Relaxed structures: SrLaZn2Si2

In SrLaZn2Si2, every Zn atom was replaced by Ag or Cd. Each began in the structure of SrLaZn2Si2, and the atoms and the lattice relaxed within its symmetry.

SrLaAg2Si2 (Pmma), relaxed in PBEsol (VASP):
{"group": "Pmma", "cell": {"a": 8.533, "b": 4.362, "c": 7.565}, "sites": [["Ag", "2e", 0.25, 0, 0.6687], ["Ag", "2f", 0.25, 0.5, 0.1651], ["La", "2d", 0, 0.5, 0.5], ["Si", "2e", 0.25, 0, 0.3393], ["Si", "2f", 0.25, 0.5, 0.828], ["Sr", "2a", 0, 0, 0]]}

SrLaCd2Si2 (Pmma), relaxed in PBEsol (VASP):
{"group": "Pmma", "cell": {"a": 8.585, "b": 4.466, "c": 7.744}, "sites": [["Cd", "2e", 0.25, 0, 0.6681], ["Cd", "2f", 0.25, 0.5, 0.1649], ["La", "2d", 0, 0.5, 0.5], ["Si", "2e", 0.25, 0, 0.3391], ["Si", "2f", 0.25, 0.5, 0.828], ["Sr", "2a", 0, 0, 0]]}

SrLaAg2Si2 (Pmma), held on the lattice of SrLaZn2Si2, relaxed in r2SCAN (VASP):
{"group": "Pmma", "cell": {"a": 8.936, "b": 4.23, "c": 7.322}, "sites": [["Ag", "2e", 0.25, 0, 0.6692], ["Ag", "2f", 0.25, 0.5, 0.165], ["La", "2d", 0, 0.5, 0.5], ["Si", "2e", 0.25, 0, 0.3377], ["Si", "2f", 0.25, 0.5, 0.8292], ["Sr", "2a", 0, 0, 0]]}

SrLaAg2Si2 (Pmma), held on the lattice of SrLaZn2Si2, relaxed in PBEsol (VASP):
{"group": "Pmma", "cell": {"a": 8.74, "b": 4.205, "c": 7.283}, "sites": [["Ag", "2e", 0.25, 0, 0.6691], ["Ag", "2f", 0.25, 0.5, 0.1652], ["La", "2d", 0, 0.5, 0.5], ["Si", "2e", 0.25, 0, 0.3377], ["Si", "2f", 0.25, 0.5, 0.8295], ["Sr", "2a", 0, 0, 0]]}
